Relaxed structures: Ba2Pd5B4

In Ba2Pd5B4, one B atom in 12 (9-fold site) was replaced by C, Al or Ga. All runs used one cell of 33 atoms, in which the atoms and the lattice relaxed.

Ba2Pd5B4 (C2/m), relaxed in r2SCAN:
{"group": "C2/m", "cell": {"a": 10.345, "b": 5.627, "c": 7.576, "beta": 125.13}, "sites": [["B", "4i", 0.0949, 0.5, 0.607], ["B", "4i", 0.2241, 0, 0.3331], ["Ba", "4i", 0.2211, 0.5, 0.1317], ["Pd", "2a", 0, 0, 0], ["Pd", "8j", 0.0787, 0.2445, 0.3714]]}

Ba2Pd5B4 (C2/m), relaxed in PBEsol:
{"group": "C2/m", "cell": {"a": 10.27, "b": 5.537, "c": 7.453, "beta": 124.97}, "sites": [["B", "4i", 0.095, 0.5, 0.615], ["B", "4i", 0.224, 0, 0.3317], ["Ba", "4i", 0.2182, 0.5, 0.127], ["Pd", "2a", 0, 0, 0], ["Pd", "8j", 0.0794, 0.2447, 0.3763]]}

C substituting for B (9-fold site) in Ba2Pd5B4 (C2/m), 1 in 12, relaxed in r2SCAN:
33
Lattice="-4.4199 0 6.1905 5.912 0 6.1542 -5.166 8.5045 0.0182" pbc="T T T"
Ba -3.46 5.647 0.844
B 0.892 0 2.073
Pd -0.805 1.387 2.291
Pd -0.826 4.257 2.29
B -2.717 2.823 2.439
C 2.332 0 2.525
B 3.411 0 3.599
B -1.698 2.818 3.763
Pd -3.605 1.388 3.902
Pd 1.544 1.475 3.937
Pd -3.589 4.258 3.905
Pd -3.622 7.03 3.955
B -0.089 2.866 4.122
B -5.255 5.639 4.14
Ba -0.941 5.674 5.349
Ba -0.972 0 5.369
Pd -4.409 0 6.189
Pd 0.76 2.86 6.172
Pd -4.406 5.644 6.19
Ba 2.487 0 6.993
Ba -2.714 2.857 7.016
B 1.575 2.838 8.248
B -3.591 5.667 8.266
Pd -0.042 1.468 8.42
Pd -5.208 7.036 8.438
Pd -0.079 4.247 8.462
Pd -0.059 7.117 8.463
B -1.971 5.681 8.612
B -0.952 5.686 9.935
Pd -2.843 4.247 10.078
Pd -2.859 7.116 10.074
B 0.623 0 10.171
Ba -0.195 2.831 11.521

C substituting for B (9-fold site) in Ba2Pd5B4 (C2/m), 1 in 12, relaxed in PBEsol:
33
Lattice="-4.3359 0 6.0772 5.8987 0 6.1122 -5.1173 8.3579 -0.0175" pbc="T T T"
Ba -3.433 5.545 0.77
B 0.917 0 2.048
Pd -0.792 1.365 2.284
B -2.645 2.773 2.336
Pd -0.823 4.191 2.279
Pd -5.909 6.993 2.266
B 3.382 0 3.657
B -1.691 2.77 3.743
Pd -3.526 1.366 3.794
Pd -3.515 4.19 3.795
Pd -3.538 6.92 3.834
Pd 1.579 1.438 3.852
B -0.067 2.809 4.072
B -5.184 5.549 4.055
Ba -0.92 0 5.329
Ba -0.888 5.574 5.302
Pd -4.328 0 6.078
Pd 0.793 2.798 6.092
Pd -4.324 5.559 6.075
Ba 2.501 0 6.883
Ba -2.652 2.813 6.864
B 1.615 2.773 8.141
B -3.503 5.584 8.123
Pd -0.019 1.427 8.341
Pd -5.137 6.931 8.324
Pd -0.041 4.167 8.374
B -1.864 5.584 8.43
C -1.941 0 8.525
B -0.91 5.588 9.838
Pd -2.733 4.168 9.89
Pd -2.745 6.992 9.888
B 0.693 0 10.089
Ba -0.106 2.784 11.396

Al substituting for B (9-fold site) in Ba2Pd5B4 (C2/m), 1 in 12, relaxed in r2SCAN:
33
Lattice="-4.5837 0 6.27 5.9715 0 6.1182 -5.2776 8.4873 0.0759" pbc="T T T"
Ba -3.568 5.532 0.814
B 0.456 0 2.281
Pd -0.978 1.482 2.28
Pd -0.875 4.306 2.301
B -2.847 2.841 2.511
B 3.627 0 3.828
Pd 1.526 1.433 3.825
B -1.766 2.906 3.781
Pd -3.752 7.055 3.9
Pd -3.687 1.384 4
Pd -3.728 4.275 3.969
B -0.135 2.865 4.106
B -5.413 5.622 4.182
Ba -0.944 0 5.192
Ba -1.028 5.688 5.388
Pd 0.682 2.823 6.188
Pd -4.595 5.664 6.264
Pd -4.247 0 6.409
Ba 2.371 0 6.979
Ba -2.874 2.956 7.008
Al -2.06 0 8.253
B 1.518 2.858 8.267
B -3.759 5.629 8.343
Pd -0.181 4.182 8.495
Pd -0.284 7.005 8.474
Pd -0.1 1.447 8.556
Pd -5.378 7.041 8.632
B -2.153 5.646 8.705
B -1.072 5.581 9.975
Pd -3.035 4.212 10.163
Pd -2.993 7.103 10.194
B 0.62 0 10.62
Ba -0.334 2.8 11.582

Al substituting for B (9-fold site) in Ba2Pd5B4 (C2/m), 1 in 12, relaxed in PBEsol:
33
Lattice="-4.5099 0 6.1619 5.9391 0 6.0593 -5.2245 8.3616 0.0513" pbc="T T T"
Ba -3.54 5.441 0.763
B 0.478 0 2.276
Pd -0.955 1.463 2.263
Pd -0.891 4.239 2.302
B -2.777 2.812 2.413
B 3.532 0 3.821
Pd 1.569 1.407 3.756
B -1.767 2.847 3.774
Pd -3.656 6.955 3.807
Pd -3.612 1.37 3.897
Pd -3.658 4.215 3.873
B -0.118 2.821 4.06
B -5.342 5.541 4.111
Ba -0.878 0 5.111
Ba -0.979 5.603 5.341
Pd 0.701 2.777 6.111
Pd -4.524 5.585 6.163
Pd -4.181 0 6.293
Ba 2.378 0 6.872
Ba -2.826 2.921 6.874
Al -1.994 0 8.033
B 1.534 2.815 8.165
B -3.691 5.547 8.216
Pd -0.176 4.122 8.412
Pd -0.241 6.898 8.374
Pd -0.071 1.423 8.476
B -2.063 5.55 8.524
Pd -5.296 6.938 8.528
B -1.052 5.515 9.884
Pd -2.943 4.146 9.984
Pd -2.898 6.992 10.007
B 0.64 0 10.432
Ba -0.264 2.759 11.452

Ga substituting for B (9-fold site) in Ba2Pd5B4 (C2/m), 1 in 12, relaxed in r2SCAN:
33
Lattice="-4.5792 0 6.2598 5.9893 0 6.125 -5.2842 8.4737 0.0674" pbc="T T T"
Ba -3.565 5.546 0.824
B 0.484 0 2.258
Pd -0.971 1.465 2.286
Pd -0.864 4.287 2.299
B -2.835 2.848 2.509
B 3.603 0 3.807
Pd 1.521 1.429 3.849
B -1.761 2.893 3.784
Pd -3.763 7.044 3.917
Pd -3.682 1.383 3.984
Pd -3.727 4.27 3.97
B -0.134 2.859 4.122
B -5.418 5.614 4.189
Ba -0.948 0 5.216
Ba -1.02 5.682 5.38
Pd 0.704 2.823 6.192
Pd -4.58 5.651 6.259
Pd -4.329 0 6.353
Ba 2.399 0 6.975
Ba -2.86 2.927 7.017
Ga -2.06 0 8.22
B 1.545 2.851 8.278
B -3.739 5.623 8.345
Pd -0.059 1.451 8.544
Pd -0.159 4.186 8.491
Pd -0.266 7.009 8.479
Pd -5.344 7.022 8.612
B -2.13 5.625 8.701
B -1.056 5.581 9.976
Pd -3.021 4.203 10.163
Pd -2.977 7.091 10.177
B 0.615 0 10.546
Ba -0.315 2.792 11.572

Ga substituting for B (9-fold site) in Ba2Pd5B4 (C2/m), 1 in 12, relaxed in PBEsol:
33
Lattice="-4.5089 0 6.1531 5.9525 0 6.0609 -5.2307 8.3549 0.0461" pbc="T T T"
Ba -3.541 5.459 0.775
B 0.503 0 2.254
Pd -0.956 1.447 2.271
Pd -0.879 4.228 2.298
B -2.77 2.815 2.412
B 3.521 0 3.799
Pd 1.562 1.407 3.774
B -1.763 2.841 3.774
Pd -3.668 6.948 3.82
Pd -3.612 1.367 3.885
Pd -3.656 4.211 3.873
B -0.115 2.82 4.066
B -5.346 5.535 4.112
Ba -0.884 0 5.131
Ba -0.976 5.598 5.334
Pd 0.716 2.779 6.11
Pd -4.515 5.575 6.156
Pd -4.249 0 6.251
Ba 2.401 0 6.865
Ba -2.819 2.896 6.882
Ga -2 0 8
B 1.554 2.808 8.166
B -3.677 5.547 8.212
Pd -0.157 4.127 8.405
Pd -0.234 6.908 8.378
Pd -0.043 1.427 8.462
B -2.048 5.54 8.519
Pd -5.274 6.928 8.508
B -1.041 5.514 9.881
Pd -2.934 4.144 9.98
Pd -2.89 6.988 9.992
B 0.635 0 10.392
Ba -0.254 2.757 11.441
